Ag2ZnGeSe3Te (Amm2)

This crystal was derived from Ag2HgGeSe3Te (Cm) by replacing Hg by Zn, then rearranging the Ge and Zn atoms into a pattern of space group Amm2.

How was it computed?
Structure relaxed by r2SCAN in the program VASP. Relaxed separately: PBEsol (GPAW) and the machine-learned potential PET-OMAD-S.

Computing times, on virtual CPUs of a shared Intel Xeon server
Method | k-points | One run
r2SCAN (VASP) | 5×5×4 | not given
r2SCAN (GPAW) | 5×5×4 | 6.7 min on 8 CPUs
PBEsol (GPAW) | 5×5×4 | 3 min on 8 CPUs
mTASK (VASP) | 5×5×4 | not given
PET-OMAD-S | n/a | under 1 s on 1 CPU
One run is the wall time to compute the 16-atom cell from scratch, at fixed geometry with those k-points, plus any analysis of its bands, orbitals and charges, which differs between methods.

The density of states is a broadened average over interpolated bands, and can be 20% or more from the value at the Fermi level itself.

Where are the atoms?
The crystal is orthorhombic (Amm2). Its primitive cell in fractional coordinates:
a, b, c = 7.552, 7.552, 8.002 Å; α, β, γ = 90°, 90°, 67.53°
Ge 0.498 0.9669 0
Ge 0.9821 0.4829 0
Zn 0.0185 0.4897 0.5
Zn 0.5048 0.0034 0.5
Se 0.8532 0.8381 0
Se 0.3634 0.3483 0.5
Se 0.8848 0.3701 0.2473
Se 0.3852 0.8697 0.7527
Se 0.8848 0.3701 0.7527
Se 0.3852 0.8697 0.2473
Ag 0.5089 0.4938 0.7305
Ag 0.0103 0.9951 0.2301
Ag 0.5089 0.4938 0.2695
Ag 0.0103 0.9951 0.7699
Te 0.3674 0.3522 0
Te 0.8765 0.8614 0.5

What does the calculation predict?
Property | r2SCAN | PBEsol | PET-OMAD-S
Formation energy (eV/atom) | −0.283 | −0.188 | −0.192
Volume per atom (Å³) | 26.36 | 25.55 | 25.60
Bulk modulus (GPa) | n/a | n/a | 51
Density of states within 0.4 eV of E_F (states/eV per atom) | 0.24 | 0.29 | n/a

It has no band gap in r2SCAN, and the states at the Fermi level are mainly Se p, Te p and Ag d.

What is known of its stability?
At 0 K, PET-OMAD-S finds no imaginary vibration at the zone centre. In r2SCAN another ordering, of space group Cm, lies 34 meV/atom lower.